Crystal record: FeCo2Sn3 (P4/mmm)

FeCo2Sn3 was built from FeRh2Al3 (P4/mmm) by replacing Al by In, then replacing Rh by Co, then replacing In by Sn.

VASP relaxed the cell in PBEsol, with PBE PAW potentials (Fe, Co, Sn_d), a 450 eV cutoff, Gaussian smearing of 0.1 eV. That geometry also served for the hybrid HSE06 (our DFT code).

Computing times, on virtual CPUs of a shared AMD EPYC server
Method | k-points | One run
PBEsol (VASP) | 8×8×3 | not given
mBEEF (VASP) | 8×8×3 | not given
r2SCAN (our DFT code) | 8×8×3 | 84 s on 1 CPU
HSE06 (our DFT code) | 8×8×3 | 67 s on 16 CPUs
HSE12s (our DFT code) | 8×8×3 | 66 s on 16 CPUs
PBEsol+DMFT (w2dynamics) | 14×14×4 | not given
One run is the wall time to compute the 12-atom cell from scratch, at fixed geometry with those k-points, plus any analysis of its bands, orbitals and charges, which differs between methods. DMFT's k-points and times are for primitive cells, which can have fewer atoms, and one run covers its bands and all the iterations of its loop.

The anisotropy is the energy with the spins across an axis, as a mean over such directions, less that with them along it. Here that axis is the magnetic structure's main axis of symmetry. It is the spin-orbit part alone, with no dipolar or shape energy, for a perfectly ordered crystal at 0 K, from the magnetic force theorem on a finer k-mesh than the one listed (in the first method, 15×15×7). In tests on 17 metals, PBEsol gave the measured sign for 16, but came within a factor of two for only 10. HSE06 tends to make a metal's bands too wide and its moments too large, so a GGA is often nearer to measurement. Bulk FeCo2Sn3 was computed with one antiparallel order, which can lower its symmetry. At its relaxed geometry under PBEsol, the parallel order ends about 20 meV per magnetic atom lower, so the moment, gap and stability given are not the ground state's.

data_FeCo2Sn3
_symmetry_space_group_name_H-M 'P4/mmm'
_symmetry_Int_Tables_number 123
_cell_length_a 4.386
_cell_length_b 4.386
_cell_length_c 9.32
_cell_angle_alpha 90
_cell_angle_beta 90
_cell_angle_gamma 90
loop_
_atom_site_label
_atom_site_fract_x
_atom_site_fract_y
_atom_site_fract_z
Sn1 0 0.5 0.5
Sn2 0 0.5 0.167
Fe1 0 0 0
Co1 0 0 0.3341
Fe2 0.5 0.5 0
Co2 0.5 0.5 0.3326

Property | Method and value
Formation energy (eV/atom) | PBEsol gives 0.119
Spin moment per atom (μB) | PBEsol gives 0.17, HSE06 gives 0.34
Volume per atom (Å³) | PBEsol gives 14.94
Magnetocrystalline anisotropy (positive for an easy axis), in meV/atom | PBEsol gives 0.014

It has no band gap in PBEsol, and the states at the Fermi level are mainly Co d and Fe d. It has none in HSE06 or HSE12s either. In our DFT code, PBEsol converged to another spin state. Dynamical mean-field theory (PBEsol+DMFT in w2dynamics; U = 7.3 eV and J = 0.88 eV on Co d; U = 6.6 eV and J = 0.82 eV on Fe d) describes the paramagnet at 600 K. Such results depend on U and J. The paramagnet is a Fermi liquid. It has a mass enhancement of 1.8 and unscreened d moments of up to 0.8 μB.

At 0 K, PBEsol in our DFT code finds no imaginary vibration at the zone centre. In PBEsol it is unstable against its elements.